Relaxed structures: ScInSe3

In ScInSe3, a fraction x of the In atoms was replaced by Al. Every composition used one cell of 10 atoms with 2 of these sites, and the atoms and the lattice relaxed.

ScInSe3 (Cmc21), unstable to distortion according to a learned potential, relaxed in rev-vdW-DF2 (VASP):
{"group": "Cmc2_1", "cell": {"a": 3.906, "b": 19.122, "c": 6.863}, "sites": [["In", "4a", 0, 0.3624, 0.986], ["Sc", "4a", 0, 0.1667, 0.9995], ["Se", "4a", 0, 0.0813, 0.6891], ["Se", "4a", 0, 0.2457, 0.341], ["Se", "4a", 0, 0.4146, 0.6341]]}

ScInSe3 (Cmc21), unstable to distortion according to a learned potential, relaxed in HSE06+D3 (VASP):
{"group": "Cmc2_1", "cell": {"a": 3.877, "b": 19.414, "c": 6.869}, "sites": [["In", "4a", 0, 0.363, 0.5171], ["Sc", "4a", 0, 0.1692, 0.5005], ["Se", "4a", 0, 0.0861, 0.8125], ["Se", "4a", 0, 0.2445, 0.1548], ["Se", "4a", 0, 0.4109, 0.8654]]}

Sc2AlInSe6 (Cm), unstable to distortion according to a learned potential, relaxed in HSE06+D3 (VASP) (doubtful: this method may have relaxed the cell to another structure than the given one):
{"group": "Cm", "cell": {"a": 19.28, "b": 3.775, "c": 6.802, "beta": 97.03}, "sites": [["Al", "2a", 0.1424, 0.5, 0.4391], ["In", "2a", 0.361, 0, 0.0207], ["Sc", "2a", 0.1634, 0, 0.9684], ["Sc", "2a", 0.3315, 0.5, 0.5293], ["Se", "2a", 0.0867, 0.5, 0.1042], ["Se", "2a", 0.0925, 0, 0.6033], ["Se", "2a", 0.2398, 0, 0.3463], ["Se", "2a", 0.2533, 0.5, 0.8475], ["Se", "2a", 0.4141, 0, 0.6933], ["Se", "2a", 0.4153, 0.5, 0.2473]]}

ScAlSe3 (Cmc21), unstable to distortion according to a learned potential, relaxed in rev-vdW-DF2 (VASP):
{"group": "Cmc2_1", "cell": {"a": 3.713, "b": 18.923, "c": 6.709}, "sites": [["Al", "4a", 0, 0.3555, 0.977], ["Sc", "4a", 0, 0.1631, 0.0001], ["Se", "4a", 0, 0.09, 0.6617], ["Se", "4a", 0, 0.2418, 0.3511], ["Se", "4a", 0, 0.4167, 0.6598]]}

ScAlSe3 (Cmc21), unstable to distortion according to a learned potential, relaxed in HSE06+D3 (VASP):
{"group": "Cmc2_1", "cell": {"a": 3.688, "b": 19.242, "c": 6.703}, "sites": [["Al", "4a", 0, 0.3547, 0.976], ["Sc", "4a", 0, 0.1654, 0.9998], ["Se", "4a", 0, 0.0939, 0.6606], ["Se", "4a", 0, 0.2412, 0.3529], ["Se", "4a", 0, 0.4127, 0.6605]]}
